Relaxed structures: ZrGeO4

In ZrGeO4, one Zr atom in 5 was replaced by Sc, Nb or Ta. All runs used one cell of 30 atoms, in which the atoms and the lattice relaxed.

Sc substituting for Zr in ZrGeO4 (I-4m2), 1 in 5, spin-polarized, relaxed in LDA (VASP):
{"group": "I-4", "cell": {"a": 8.458, "c": 10.153}, "sites": [["Ge", "2a", 0, 0, 0], ["Ge", "8g", 0.0985, 0.3022, 0.502], ["O", "4e", 0, 0, 0.1842], ["O", "4f", 0, 0.5, 0.532], ["O", "8g", 0.0986, 0.3, 0.3173], ["O", "8g", 0.0987, 0.7997, 0.0347], ["O", "8g", 0.1007, 0.7997, 0.4665], ["O", "8g", 0.1008, 0.3006, 0.684], ["Sc", "2d", 0, 0.5, 0.75], ["Zr", "8g", 0.1029, 0.8001, 0.2503]]}

Nb substituting for Zr in ZrGeO4 (I-4m2), 1 in 5, spin-polarized, relaxed in LDA (VASP):
{"group": "I-4", "cell": {"a": 8.475, "c": 10.148}, "sites": [["Ge", "2a", 0, 0, 0], ["Ge", "8g", 0.1008, 0.2991, 0.5011], ["Nb", "2d", 0, 0.5, 0.75], ["O", "4e", 0, 0, 0.1846], ["O", "4f", 0, 0.5, 0.5446], ["O", "8g", 0.0973, 0.7983, 0.0358], ["O", "8g", 0.098, 0.3011, 0.3167], ["O", "8g", 0.0982, 0.3038, 0.689], ["O", "8g", 0.1024, 0.8005, 0.4625], ["Zr", "8g", 0.1011, 0.7997, 0.2489]]}

Ta substituting for Zr in ZrGeO4 (I-4m2), 1 in 5, relaxed in LDA (VASP):
{"group": "I-4", "cell": {"a": 8.516, "c": 10.173}, "sites": [["Ge", "2a", 0, 0, 0], ["Ge", "8g", 0.1023, 0.2991, 0.5006], ["O", "4e", 0, 0, 0.1862], ["O", "4f", 0, 0.5, 0.5467], ["O", "8g", 0.0956, 0.7986, 0.0365], ["O", "8g", 0.0978, 0.3061, 0.6951], ["O", "8g", 0.0987, 0.3013, 0.3142], ["O", "8g", 0.1039, 0.8007, 0.4613], ["Ta", "2d", 0, 0.5, 0.75], ["Zr", "8g", 0.1002, 0.7996, 0.2488]]}
